Relaxed structures: BaSi4O9

In BaSi4O9, a fraction x of the Ba atoms was replaced by Sr. Every composition used one cell of 28 atoms with 2 of these sites, and the atoms and the lattice relaxed.

BaSrSi8O18 (P312), relaxed in PBEsol:
{"group": "P312", "cell": {"a": 6.446, "c": 9.428}, "sites": [["Ba", "1b", 0, 0, 0.5], ["O", "6l", 0.1098, 0.4356, 0.3933], ["O", "6l", 0.1104, 0.4306, 0.1055], ["O", "6l", 0.3984, 0.1403, 0.7513], ["Si", "1c", "1/3", "2/3", 0], ["Si", "1d", "1/3", "2/3", 0.5], ["Si", "6l", 0.4506, 0.0314, 0.249], ["Sr", "1a", 0, 0, 0]]}
